Computed properties of W2RuNi (I4/mmm)

W2RuNi was built from W2RuPt (I4/mmm) by replacing Pt by Ni.

How was it computed?
The geometry is from r2SCAN (500 eV cutoff) under symmetry constraints. Values from the hybrid HSE06 follow a separate relaxation.

Computing times, on virtual CPUs of a shared AMD EPYC server
Method | k-points | One run
r2SCAN | 13×13×13 | 39 s on 1 CPU
HSE06 | 11×11×11 | 26 s on 8 CPUs
One run is the wall time to compute the 4-atom cell from scratch, at fixed geometry with those k-points, plus any analysis of its bands, orbitals and charges, which differs between methods.

The properties listed below are for a state with no moment on Ni. The plasma energy is the unscreened one, from the bands' slopes on the Fermi surface, which was sampled on a fine grid of its own, and not on the k-mesh. It is not the plasmon's energy, which is shifted by transitions between bands. Among metals that have been measured, Drude fits to optical data mostly come within 10% of such values for simple and noble metals. They are up to about 40% lower for transition metals and their compounds, and lower still for strongly correlated ones. The mean over directions is a root mean square. Spin-orbit coupling can matter with W: in tests on metals with 5d elements, it lowered the plasma energy by 5% typically and 17% at most. The resistivity is only the part that phonons cause in a perfect, ordered crystal, by the Boltzmann equation with harmonic phonons and no thermal expansion. In tests, half of 74 compounds measured 1.1 to 2 times r2SCAN's value, or 1.2 to 2.1 times PBEsol's, in part from their defects. A quarter measured more, carbides often several times as much, and a few about a third less than was computed. Spin-orbit coupling is left out, and can matter with W: in tests with Ta, W, Re, Ir and Pt, leaving it out put the resistivity 4 to 36% low. The mean over directions is the inverse of the mean conductivity, and is near a polycrystal's value. HSE06 tends to make a metal's bands too wide and its moments too large, so a GGA is often nearer to measurement.

Where are the atoms?
The crystal is tetragonal (I4/mmm). Its primitive cell in POSCAR format:
W2RuNi
1.0
-1.9101 1.9101 3.8116
1.9101 -1.9101 3.8116
1.9101 1.9101 -3.8116
Ru W Ni
1 2 1
Direct
0 0 0
0.75 0.25 0.5
0.25 0.75 0.5
0.5 0.5 0

What does the calculation predict?
Property | Method and value
Formation energy (eV/atom) | r2SCAN gives 0.037, HSE06 gives 0.060
Volume per atom (Å³) | r2SCAN gives 13.91, HSE06 gives 13.77
Resistivity from phonons at 300 K (mean over directions), in μΩ cm | r2SCAN gives 10.5
Drude plasma energy (mean over directions), in eV | r2SCAN gives 6.38

It has no band gap in r2SCAN, and the states at the Fermi level are mainly W d and Ru d. It has none in HSE06 either.

What is known of its stability?
At 0 K, r2SCAN finds no imaginary vibration in a supercell of 500 atoms, though the machine-learned potential SevenNet-l3i5 finds almost no stiffness against one strain. In r2SCAN it is unstable against its elements.